Relaxed structures: GaScAl2O6

In GaScAl2O6, one Sc atom in 4 was replaced by Ge or Sn. All runs used one cell of 40 atoms, in which the atoms and the lattice relaxed.

Ge substituting for Sc in GaScAl2O6 (R3), 1 in 4, spin-polarized, relaxed in PBEsol (VASP):
{"group": "R3", "cell": {"a": 9.955, "c": 13.251}, "sites": [["Al", "3a", 0, 0, 0.1504], ["Al", "3a", 0, 0, 0.648], ["Al", "9b", 0.0003, 0.499, 0.1505], ["Al", "9b", 0.1665, 0.3336, 0.9819], ["Ga", "3a", 0, 0, 0.8578], ["Ga", "9b", 0.1672, 0.8326, 0.1915], ["Ge", "3a", 0, 0, 0.3637], ["O", "9b", 0.019, 0.6744, 0.5786], ["O", "9b", 0.0193, 0.175, 0.5794], ["O", "9b", 0.0303, 0.8537, 0.0806], ["O", "9b", 0.0303, 0.3538, 0.0808], ["O", "9b", 0.1463, 0.6755, 0.0802], ["O", "9b", 0.1553, 0.4811, 0.5788], ["O", "9b", 0.1579, 0.1362, 0.7473], ["O", "9b", 0.1596, 0.0113, 0.2448], ["Sc", "9b", 0.0004, 0.5003, 0.3656]]}

Sn substituting for Sc in GaScAl2O6 (R3), 1 in 4, spin-polarized, relaxed in PBEsol (VASP):
{"group": "R3", "cell": {"a": 10.012, "c": 13.258}, "sites": [["Al", "3a", 0, 0, 0.1502], ["Al", "3a", 0, 0, 0.6474], ["Al", "9b", 0.0038, 0.5013, 0.6482], ["Al", "9b", 0.1672, 0.3366, 0.4839], ["Ga", "3a", 0, 0, 0.8569], ["Ga", "9b", 0.0004, 0.5014, 0.8582], ["O", "9b", 0.019, 0.1748, 0.5779], ["O", "9b", 0.0208, 0.6743, 0.5789], ["O", "9b", 0.0296, 0.8563, 0.0804], ["O", "9b", 0.0301, 0.354, 0.0801], ["O", "9b", 0.1325, 0.6762, 0.0806], ["O", "9b", 0.1558, 0.1354, 0.7468], ["O", "9b", 0.1565, 0.4815, 0.5784], ["O", "9b", 0.1615, 0.0125, 0.2446], ["Sc", "9b", 0.1652, 0.8317, 0.6994], ["Sn", "3a", 0, 0, 0.3734]]}
